Relaxed structures: Ga6AsSb5

In Ga6AsSb5, one Ga atom in 24 (next to 4 Sb) was replaced by Si or Zn. All runs used one cell of 48 atoms, in which the atoms and the lattice relaxed.

Ga6AsSb5 (C2), relaxed in PBEsol:
{"group": "C2", "cell": {"a": 6.018, "b": 18.165, "c": 6.049, "beta": 90.22}, "sites": [["As", "2b", 0, 0.9998, 0.5], ["Ga", "4c", 0.2403, 0.9209, 0.2625], ["Ga", "4c", 0.2403, 0.0796, 0.7374], ["Ga", "4c", 0.2498, 0.2502, 0.2431], ["Sb", "2a", 0, 0.1631, 0], ["Sb", "2a", 0, 0.4998, 0], ["Sb", "2a", 0, 0.8364, 0], ["Sb", "2b", 0, 0.3336, 0.5], ["Sb", "2b", 0, 0.6659, 0.5]]}

Si substituting for Ga (next to 4 Sb) in Ga6AsSb5 (C2), 1 in 24, relaxed in PBEsol:
48
Lattice="-3.0117 -9.0705 -6.0474 -3.0377 9.0803 -6.049 12.081 -0.0173 0.0089" pbc="T T T"
Sb -3.04 0.005 -12.083
Ga -4.624 -1.434 -10.51
Ga 1.429 -1.445 -10.496
Ga -1.466 1.437 -10.502
Ga 4.546 1.444 -10.507
Sb -3.042 -3.016 -9.057
Sb 3.007 -3.014 -9.071
As -0.026 -0.009 -9.067
As 6.036 0.022 -9.084
Sb -3.042 3.025 -9.094
Sb 3.01 3.011 -9.046
Ga 4.59 -1.44 -7.668
Ga -1.464 -1.43 -7.592
Ga 1.447 1.408 -7.63
Ga 7.483 1.446 -7.628
Ga 1.512 -4.544 -7.51
Si 7.551 -4.547 -7.515
Ga -1.51 4.537 -7.547
Ga 4.506 4.532 -7.473
Sb 9.052 -6.099 -6.06
Sb 6.052 -2.985 -6.068
Sb -0.005 2.962 -6.068
Sb -3.021 6.113 -6.072
Sb 3.019 -6.121 -6.046
Sb 0.007 -2.961 -6.044
Sb 3.038 -0.016 -6.044
Sb 9.048 0.02 -6.025
Sb 6.045 2.963 -6.023
Sb 2.977 6.114 -6.024
Sb 6.02 9.053 -6.039
Ga 4.546 -4.576 -4.574
Ga -1.518 -4.506 -4.571
Ga 1.493 4.501 -4.563
Ga 7.549 4.558 -4.569
Ga 7.515 -1.457 -4.452
Ga 1.464 -1.446 -4.46
Ga -1.421 1.447 -4.456
Ga 4.594 1.427 -4.455
Sb 3.047 -3.013 -3.043
Sb 9.047 -3.03 -2.996
As 0.002 -0.01 -3.028
As 6.051 -0.01 -3.031
Sb 3.025 3.001 -3.02
Sb 9.073 3.02 -3.009
Ga 10.63 -1.459 -1.578
Ga 4.589 -1.436 -1.582
Ga 1.447 1.428 -1.601
Ga 7.495 1.419 -1.562

Si substituting for Ga (next to 4 Sb) in Ga6AsSb5 (C2), 1 in 24, relaxed in r2SCAN:
48
Lattice="-3.022 -9.0974 -6.0672 -3.0473 9.1066 -6.0685 12.1268 -0.0168 0.0059" pbc="T T T"
Sb -3.047 0.004 -12.124
Ga -4.639 -1.437 -10.546
Ga 1.437 -1.449 -10.534
Ga -1.469 1.442 -10.539
Ga 4.568 1.447 -10.545
Sb -3.051 -3.024 -9.087
Sb 3.021 -3.021 -9.102
As -0.023 -0.009 -9.099
As 6.06 0.019 -9.114
Sb -3.051 3.03 -9.121
Sb 3.024 3.016 -9.08
Ga 4.609 -1.443 -7.69
Ga 1.453 1.416 -7.654
Ga 7.512 1.45 -7.654
Ga -1.464 -1.434 -7.618
Ga -1.516 4.551 -7.571
Ga 1.519 -4.557 -7.539
Si 7.581 -4.559 -7.544
Ga 4.528 4.545 -7.507
Sb 3.031 -6.136 -6.066
Sb 9.087 -6.115 -6.083
Sb 0.008 -2.973 -6.064
Sb 6.077 -2.998 -6.089
Sb 3.049 -0.015 -6.065
Sb -0.004 2.973 -6.086
Sb -3.033 6.129 -6.089
Sb 6.044 9.081 -6.062
Sb 9.086 0.017 -6.049
Sb 6.069 2.974 -6.047
Sb 2.994 6.127 -6.047
Ga 4.562 -4.588 -4.587
Ga -1.521 -4.521 -4.584
Ga 1.502 4.516 -4.579
Ga 7.577 4.571 -4.584
Ga 1.47 -1.45 -4.477
Ga 7.544 -1.458 -4.47
Ga 4.613 1.432 -4.473
Ga -1.426 1.45 -4.472
Sb 3.056 -3.021 -3.051
Sb 9.085 -3.035 -3.011
As 0.003 -0.009 -3.038
As 6.073 -0.01 -3.041
Sb 3.037 3.008 -3.031
Sb 9.108 3.027 -3.02
Ga 10.672 -1.461 -1.585
Ga 4.608 -1.443 -1.587
Ga 1.453 1.433 -1.606
Ga 7.521 1.425 -1.566

Zn substituting for Ga (next to 4 Sb) in Ga6AsSb5 (C2), 1 in 24, relaxed in PBEsol:
48
Lattice="-3.0183 -9.0333 -6.0297 -3.0191 9.0327 -6.0285 12.0592 -0.0005 0.0077" pbc="T T T"
Ga -4.565 -1.446 -10.461
Ga 1.45 -1.433 -10.475
Ga -1.453 1.437 -10.476
Ga 4.603 1.436 -10.476
Sb 3.01 3.004 -9.056
Sb -3.039 -3.023 -9.014
Sb 3.02 -2.999 -9.038
As 0.005 0.01 -9.043
As 6.025 -0.012 -9.03
Sb -3.016 3.002 -9.035
Ga -1.457 -1.444 -7.64
Ga 4.586 -1.447 -7.575
Ga 1.444 1.449 -7.607
Ga 7.476 1.421 -7.602
Ga 1.502 -4.516 -7.495
Zn 7.532 -4.521 -7.494
Ga -1.518 4.515 -7.476
Ga 4.522 4.514 -7.509
Sb 6.03 -9.02 -6.027
Sb 3.021 -6.073 -6.028
Sb 9.01 -6.058 -6.048
Sb -0.015 -2.952 -6.03
Sb 6.057 -2.978 -6.048
Sb -3.015 -0.015 -6.034
Sb 3 0.005 -6.025
Sb -0.006 2.957 -6.009
Sb 6.02 2.953 -6.031
Sb 3.024 6.079 -6.032
Sb 9.034 6.083 -6.003
Ga -1.517 -4.548 -4.576
Ga 4.526 -4.489 -4.568
Ga 1.498 4.544 -4.552
Ga 7.452 -1.446 -4.453
Ga 7.541 4.484 -4.544
Ga 1.437 -1.436 -4.441
Ga -1.479 1.437 -4.437
Ga 4.574 1.433 -4.441
Sb 3.002 -3.002 -3.005
Sb 9.049 -2.999 -3.025
As -0.007 0.009 -3.01
As 6.021 -0.001 -3.008
Sb 3.002 3.005 -3.011
Sb 9.062 3.02 -2.978
Ga 4.579 -1.44 -1.578
Ga 10.608 -1.439 -1.573
Ga 1.436 1.442 -1.557
Ga 7.482 1.441 -1.6
Sb 3.019 0 0

Zn substituting for Ga (next to 4 Sb) in Ga6AsSb5 (C2), 1 in 24, relaxed in r2SCAN:
48
Lattice="-3.0296 -9.0626 -6.05 -3.0297 9.0622 -6.0493 12.1085 -0.0001 0.005" pbc="T T T"
Ga -4.584 -1.45 -10.499
Ga 1.457 -1.437 -10.514
Ga -1.455 1.442 -10.514
Ga 4.624 1.441 -10.515
Sb 3.033 -3.006 -9.071
As 0.007 0.01 -9.074
As 6.052 -0.012 -9.063
Sb -3.026 3.008 -9.066
Sb 3.024 3.011 -9.087
Sb -3.045 -3.026 -9.05
Ga -1.46 -1.448 -7.665
Ga 4.607 -1.451 -7.603
Ga 7.507 1.427 -7.629
Ga 1.451 1.454 -7.632
Ga 1.51 -4.531 -7.523
Zn 7.565 -4.535 -7.524
Ga -1.522 4.53 -7.507
Ga 4.542 4.529 -7.537
Sb 9.054 -6.079 -6.066
Sb -0.012 -2.964 -6.051
Sb 6.077 -2.986 -6.066
Sb -3.027 -0.014 -6.054
Sb 6.046 2.964 -6.053
Sb 3.037 6.096 -6.054
Sb 6.056 -9.051 -6.049
Sb 3.034 -6.09 -6.05
Sb 3.013 0.005 -6.047
Sb -0.004 2.969 -6.032
Sb 9.074 6.099 -6.028
Ga -1.521 -4.561 -4.588
Ga 4.545 -4.505 -4.582
Ga 7.572 4.501 -4.561
Ga 1.506 4.558 -4.566
Ga 1.443 -1.44 -4.459
Ga 7.484 -1.45 -4.472
Ga -1.481 1.442 -4.454
Ga 4.595 1.439 -4.46
Sb 3.015 -3.009 -3.016
Sb 9.086 -3.006 -3.036
As -0.006 0.008 -3.021
As 6.046 -0.001 -3.02
Sb 3.016 3.012 -3.023
Sb 9.095 3.023 -2.996
Ga 4.599 -1.444 -1.583
Ga 10.653 -1.443 -1.58
Ga 1.442 1.447 -1.562
Ga 7.511 1.446 -1.606
Sb 3.031 0 0
